Sn4Hg2Se2STe3 (Pm)

This crystal was built from Sn4Ge2S3Te3 (Pm; itself made from Sn2GeTe3 by substitution) by replacing Ge by Hg, then replacing 66.7% of the S by Se in an ordered pattern.

VASP relaxed the cell in HSE06, with PBE PAW potentials (S, Se, Sn_d, Te_GW, Hg), a 450 eV cutoff, Gaussian smearing of 0.02 eV, 25% exact exchange screened at 0.2 1/Å, and energies, forces and stresses corrected to twice the k-points along each axis by r2SCAN's change. A copy was also relaxed with r2SCAN (VASP).

Computing times, on virtual CPUs of a shared Intel Xeon server
Method | k-points | One run
HSE06 (VASP) | 2×3×1 | 5.9 min on 2 CPUs
r2SCAN (VASP) | 4×6×3 | 4.3 min on 4 CPUs
SCAN+rVV10 (VASP) | 4×6×3 | 8.6 min on 2 CPUs
PBE0-1/3 (VASP) | 2×3×2 | 4.3 min on 12 CPUs
G0W0@r2SCAN (VASP) | 2×3×2 | 22 min on 16 CPUs
evGW0@r2SCAN (VASP) | 2×3×2 | 30 min on 16 CPUs
One run is the wall time to compute the 12-atom cell from scratch, at fixed geometry with those k-points, plus any analysis of its bands, orbitals and charges, which differs between methods. Semilocal runs correct the energies, forces and stresses of HSE06 (VASP) for a coarse k-mesh, and a single run's time leaves them out.

Spin-orbit coupling is left out of the properties listed below, though the crystal holds Hg and Te. The formation energy's elemental references include the S8 molecule. Optical values are for the mean permittivity over polarisations, from direct transitions, broadened by 0.1 eV or more, and lack excitons, local fields and phonons. They have a k-mesh of their own (6×8×4), which can leave them a few per cent off. For HSE06 they come from its own bands, often on a coarser mesh. The onset of absorption is not the band gap. In tests on known crystals, it was typically 23% too low in PBEsol and 8% too low in r2SCAN, but 9% too high with the hybrid HSE06. The HSE06 k-mesh is coarse, which can put its gap about 0.1 eV off.

Property | HSE06 | r2SCAN
Band gap (eV) | 0.89 | 0.68
Formation energy (eV/atom) | −0.288 | −0.273
Volume per atom (Å³) | 30.61 | 30.75
Onset of strong absorption (10 per μm), in eV | 1.51 | 1.23

In HSE06 the gap is indirect. The self-consistent evGW0@r2SCAN in the program VASP gives a band gap of 0.84 eV. PBE0-1/3 typically makes a semiconductor's gap 1.1 eV too wide. The hybrid PBE0-1/3 in the program VASP disagrees on the band gap, giving 1.82 eV. PBEsol in the program VASP disagrees on the band gap, giving 0.37 eV.

At 0 K, the machine-learned potential PET-MAD-S 1.6 finds no imaginary vibration in a supercell of 24 atoms.

The crystal is monoclinic (Pm). Its primitive cell in fractional coordinates:
a, b, c = 7.635, 4.413, 11.187 Å; α, β, γ = 90°, 102.93°, 90°
S 0.7091 0.5 0.7009
Se 0.9786 0 0.0174
Se 0.2053 0 0.7053
Hg 0.1199 0 0.4633
Hg 0.6327 0.5 0.4686
Sn 0.8684 0.5 0.1507
Sn 0.5858 0 0.8133
Sn 0.3444 0 0.1527
Sn 0.0668 0.5 0.8213
Te 0.7513 0 0.3455
Te 0.2592 0.5 0.3533
Te 0.4784 0.5 0.0077